Relaxed structures: Mg3Ga

In Mg3Ga, a fraction x of the Mg atoms was replaced by Cd. Every composition used one cell of 8 atoms with 6 of these sites, and the atoms and the lattice relaxed.

Mg3Ga (Cmcm), relaxed in r2SCAN (VASP):
{"group": "Cmcm", "cell": {"a": 3.322, "b": 11.168, "c": 8.789}, "sites": [["Ga", "4c", 0, 0.2492, 0.25], ["Mg", "4c", 0, 0.038, 0.75], ["Mg", "8f", 0, 0.3656, 0.5375]]}

Mg5CdGa2 (Amm2), relaxed in r2SCAN (VASP):
{"group": "Amm2", "cell": {"a": 8.77, "b": 3.265, "c": 11.341}, "sites": [["Cd", "2b", 0.5, 0, 0.0302], ["Ga", "2a", 0, 0, 0.2516], ["Ga", "2b", 0.5, 0, 0.748], ["Mg", "2a", 0, 0, 0.9651], ["Mg", "4c", 0.2165, 0, 0.6353], ["Mg", "4c", 0.2884, 0, 0.3673]]}

MgCd2Ga (Cmcm), relaxed in r2SCAN (VASP) (doubtful: it relaxed to a cell whose proportions differ from the given one's by over 8%):
{"group": "Cmcm", "cell": {"a": 3.393, "b": 10.608, "c": 9.127}, "sites": [["Cd", "8f", 0, 0.3696, 0.5305], ["Ga", "4c", 0, 0.2422, 0.25], ["Mg", "4c", 0, 0.0355, 0.75]]}

MgCd5Ga2 (Amm2), relaxed in r2SCAN (VASP):
{"group": "Amm2", "cell": {"a": 9.292, "b": 3.121, "c": 11.474}, "sites": [["Cd", "2b", 0.5, 0, 0.0329], ["Cd", "4c", 0.2183, 0, 0.6258], ["Cd", "4c", 0.2752, 0, 0.3718], ["Ga", "2a", 0, 0, 0.2478], ["Ga", "2b", 0.5, 0, 0.7566], ["Mg", "2a", 0, 0, 0.9673]]}

Cd3Ga (Cmcm), unstable to distortion according to a learned potential, relaxed in PBEsol (VASP):
{"group": "Cmcm", "cell": {"a": 2.915, "b": 13.007, "c": 8.722}, "sites": [["Cd", "4c", 0, 0.0346, 0.75], ["Cd", "8f", 0, 0.3773, 0.5331], ["Ga", "4c", 0, 0.2506, 0.25]]}

Cd3Ga (Cmcm), unstable to distortion according to a learned potential, relaxed in r2SCAN (VASP):
{"group": "Cmcm", "cell": {"a": 2.912, "b": 13.247, "c": 8.866}, "sites": [["Cd", "4c", 0, 0.0441, 0.75], ["Cd", "8f", 0, 0.3794, 0.5367], ["Ga", "4c", 0, 0.2456, 0.25]]}
